Crystal record: Mn3TeO8 (P2)

The starting structure is a calculated one from the Open Quantum Materials Database.

Method
We optimised the atoms and lattice with plane-wave r2SCAN in VASP, keeping the symmetry. For comparison we relaxed it with PBEsol (VASP) and the machine-learned potential SevenNet-l3i5.

Computing times, on virtual CPUs of a shared Intel Xeon server
Method | k-points | One run
r2SCAN (VASP) | 8×7×6 | not given
r2SCAN (GPAW) | 8×7×6 | 21 min on 8 CPUs
PBEsol (VASP) | 8×7×6 | not given
r2SCAN-L (VASP) | 8×7×6 | not given
HSE06 (VASP) | 4×4×4 | not given
SevenNet-l3i5 | n/a | under 1 s on 1 CPU
One run is the wall time to compute the 12-atom cell from scratch, at fixed geometry with those k-points, plus any analysis of its bands, orbitals and charges, which differs between methods.

r2SCAN tends to overstate a metal's moments. The formation energy's elemental references include antiferromagnetic fcc Mn. The density of states is a broadened average over interpolated bands, and can be 20% or more from the value at the Fermi level itself. Bulk Mn3TeO8 was computed with parallel spins. At its relaxed geometry under PBEsol, one antiparallel start ends within 15 meV per magnetic atom, so the true order is left open. That test may not hold for r2SCAN, which finds much larger moments. A review of the runs doubts the density of states from PBEsol (VASP), as the average over energy may be far from the value at the Fermi level itself, and can even change the other way.

Structure
The crystal is monoclinic, P2 (No. 3), with a = 4.500 Å, b = 5.503 Å, c = 4.950 Å, β = 91.1°. Its sites are O 2e (0.278, 0.261, 0.669), 2e (0.259, 0.030, 0.167), 2e (0.233, 0.761, 0.677), 2e (0.224, 0.534, 0.176); Mn 1d (1/2, 0.006, 1/2), 1c (1/2, 0.304, 0), 1b (0, 0.484, 1/2); Te 1a (0, 0.798, 0).

Properties
Method | Formation energy (eV/atom) | Spin moment per atom (μB) | Volume per atom (Å³) | Density of states within 0.4 eV of E_F (states/eV per atom)
r2SCAN | −1.764 | 0.92 | 10.21 | 0.20
PBEsol | −1.538 | 0.75 | 10.02 | 0.32
SevenNet-l3i5 | n/a | n/a | 10.92 | n/a

It has no band gap in r2SCAN, and the states at the Fermi level are mainly Mn d and O p. PBEsol+DMFT in the program w2dynamics has no result, as its self-consistent loop didn't settle.

Stability
At 0 K, SevenNet-l3i5 finds it unstable against strain.